Relaxed structures: VSnS2Se2

Biaxial strain was applied to VSnS2Se2 in the (0001) plane. Positive strain is tensile. Indices refer to the conventional cell of the ordered crystal (P3m1). The atoms and the rest of the lattice relaxed, so that the only stress is the imposed one.

VSnS2Se2 (P3m1), spin-polarized, relaxed in PBE+D3(BJ) (GPAW):
{"group": "P3m1", "cell": {"a": 3.533, "c": 11.794}, "sites": [["S", "1a", 0, 0, 0.9945], ["S", "1b", "1/3", "2/3", 0.2529], ["Se", "1a", 0, 0, 0.5001], ["Se", "1c", "2/3", "1/3", 0.7522], ["Sn", "1c", "2/3", "1/3", 0.1239], ["V", "1b", "1/3", "2/3", 0.6265]]}

VSnS2Se2 (P3m1), +0.75% biaxial strain in the (0001) plane, spin-polarized, relaxed in PBE+D3(BJ) (GPAW):
{"group": "P3m1", "cell": {"a": 3.559, "c": 11.731}, "sites": [["S", "1a", 0, 0, 0.9944], ["S", "1b", "1/3", "2/3", 0.2527], ["Se", "1a", 0, 0, 0.5004], ["Se", "1c", "2/3", "1/3", 0.752], ["Sn", "1c", "2/3", "1/3", 0.1238], ["V", "1b", "1/3", "2/3", 0.6266]]}

VSnS2Se2 (P3m1), +1.5% biaxial strain in the (0001) plane, spin-polarized, relaxed in PBE+D3(BJ) (GPAW):
{"group": "P3m1", "cell": {"a": 3.585, "c": 11.661}, "sites": [["S", "1a", 0, 0, 0.9943], ["S", "1b", "1/3", "2/3", 0.2526], ["Se", "1a", 0, 0, 0.5007], ["Se", "1c", "2/3", "1/3", 0.7519], ["Sn", "1c", "2/3", "1/3", 0.1237], ["V", "1b", "1/3", "2/3", 0.6268]]}

VSnS2Se2 (P3m1), +2.25% biaxial strain in the (0001) plane, spin-polarized, relaxed in PBE+D3(BJ) (GPAW):
{"group": "P3m1", "cell": {"a": 3.612, "c": 11.57}, "sites": [["S", "1a", 0, 0, 0.9941], ["S", "1b", "1/3", "2/3", 0.2528], ["Se", "1a", 0, 0, 0.5008], ["Se", "1c", "2/3", "1/3", 0.7517], ["Sn", "1c", "2/3", "1/3", 0.1237], ["V", "1b", "1/3", "2/3", 0.6268]]}

VSnS2Se2 (P3m1), +2.25% biaxial strain in the (0001) plane, other dimensions held, spin-polarized, relaxed in PBE+D3(BJ) (GPAW):
{"group": "P3m1", "cell": {"a": 3.612, "c": 11.794}, "sites": [["S", "1a", 0, 0, 0.9964], ["S", "1b", "1/3", "2/3", 0.2506], ["Se", "1a", 0, 0, 0.5027], ["Se", "1c", "2/3", "1/3", 0.7499], ["Sn", "1c", "2/3", "1/3", 0.1237], ["V", "1b", "1/3", "2/3", 0.6267]]}
